Crystal record: ScZnGa2 (R-3m)

This crystal was modelled from ScCuGa2 (R-3m) by replacing Cu by Zn.

We optimised the atoms and lattice with plane-wave r2SCAN in our DFT code, keeping the symmetry. For comparison we relaxed it with PBEsol (our DFT code).

Computing times, on virtual CPUs of a shared AMD EPYC server
Method | k-points | One run
r2SCAN (our DFT code) | 11×11×11 | 45 s on 1 CPU
PBEsol (our DFT code) | 11×11×11 | 29 s on 1 CPU
MS2 (GPAW) | 11×11×11 | not given
MS-PBEl (VASP) | 11×11×11 | not given
HSE06 (our DFT code) | 10×10×10 | 30 s on 6 CPUs
One run is the wall time to compute the 4-atom cell from scratch, at fixed geometry with those k-points, plus any analysis of its bands, orbitals and charges, which differs between methods.

The plasma energy is the unscreened one, from the bands' slopes on the Fermi surface, which was sampled on a fine grid of its own, and not on the k-mesh. It is not the plasmon's energy, which is shifted by transitions between bands. Among metals that have been measured, Drude fits to optical data mostly come within 10% of such values for simple and noble metals. They are up to about 40% lower for transition metals and their compounds, and lower still for strongly correlated ones. The mean over directions is a root mean square. The product ρλ of resistivity and mean free path follows from the Fermi surface alone, which was sampled on a fine grid of its own, and not on the k-mesh. It assumes one mean free path λ for all electrons, and gives neither ρ nor λ by itself. The smaller it is, the less resistivity a thin film's or wire's surfaces add. As a guide to real films it is rough: among metals that have been measured, fits to resistivity against thickness match it for some, and are larger for most, at times tenfold. The mean over directions is a harmonic one.

The crystal is trigonal (R-3m). Its primitive cell in extended XYZ format, in Å:
4
Lattice="2.0533 3.5565 0 -2.0533 3.5565 0 0 -2.371 4.8383" pbc="T T T"
Sc 0 0 0
Zn 0 2.371 2.419
Ga 0 0 3.272
Ga 0 4.742 1.567

Property | Method and value
Formation energy (eV/atom) | r2SCAN gives −0.373, PBEsol gives −0.359
Volume per atom (Å³) | r2SCAN gives 17.67, PBEsol gives 17.27
Drude plasma energy (mean over directions), in eV | r2SCAN gives 4.58, PBEsol gives 4.48
Resistivity times mean free path, ρλ (mean over directions), in 10⁻¹⁶ Ω m² | r2SCAN gives 16.7, PBEsol gives 16.4

It has no band gap in r2SCAN, and the states at the Fermi level are mainly Sc d and Ga p. It has none in HSE06 either.

At 0 K, PBEsol finds an imaginary vibration in a supercell of 256 atoms, which may only come from too few k-points, though PBEsol in the program VASP finds no imaginary vibration at the zone centre.